LaYSc2O6 (P-3m1)

LaYSc2O6 was modelled from YTiO3 (P63/mmc) by replacing Ti by Sc, then making a 1 + 1 superlattice of Y and La (0001) planes (on the ordered crystal's own axes).

The geometry is from PBE (Quantum ESPRESSO, 40 Ry cutoff) under symmetry constraints. Single-point runs followed with the hybrid HSE06 (VASP). Values from the machine-learned potential MACE-MPA-0 follow a separate relaxation.

Computing times, on virtual CPUs of a shared server
Method | k-points | One run
PBE (Quantum ESPRESSO) | 9×9×2 | 3.2 min on 2 CPUs
HSE06 (VASP) | 5×5×1 | not given
MACE-MPA-0 | n/a | under 1 s on 1 CPU
One run is the wall time to compute the 10-atom cell from scratch, at fixed geometry with those k-points, plus any analysis of its bands, orbitals and charges, which differs between methods.

A machine-learned potential finds that this structure, once disturbed, distorts and gains at least 6 meV per atom. The HSE06 k-mesh misses a band edge, which was reached by a step of 0.34 eV along the PBE bands.

data_LaYSc2O6
_symmetry_space_group_name_H-M 'P-3m1'
_symmetry_Int_Tables_number 164
_cell_length_a 3.677
_cell_length_b 3.677
_cell_length_c 12.387
_cell_angle_alpha 90
_cell_angle_beta 90
_cell_angle_gamma 120
loop_
_atom_site_label
_atom_site_fract_x
_atom_site_fract_y
_atom_site_fract_z
O1 0.3333 0.6667 0.0911
O2 0.3333 0.6667 0.4224
O3 0 0 0.2596
Sc1 0.3333 0.6667 0.2581
La1 0 0 0
Y1 0 0 0.5

At 0 K, MACE-MPA-0 finds it unstable, with imaginary vibration in a supercell of 40 atoms (down to 71i cm⁻¹).

Property | Method and value
Band gap (eV) | PBE gives 3.26, HSE06 gives 4.90
Formation energy (eV/atom) | PBE gives −3.489, MACE-MPA-0 gives −3.650
Volume per atom (Å³) | PBE gives 14.50, MACE-MPA-0 gives 14.54
Bulk modulus (GPa) | MACE-MPA-0 gives 142
Harmonic-mean electron mass (m_e) | PBE gives 0.980

In PBE the gap is direct; the valence edge is mainly O p; the conduction edge is mainly Sc d.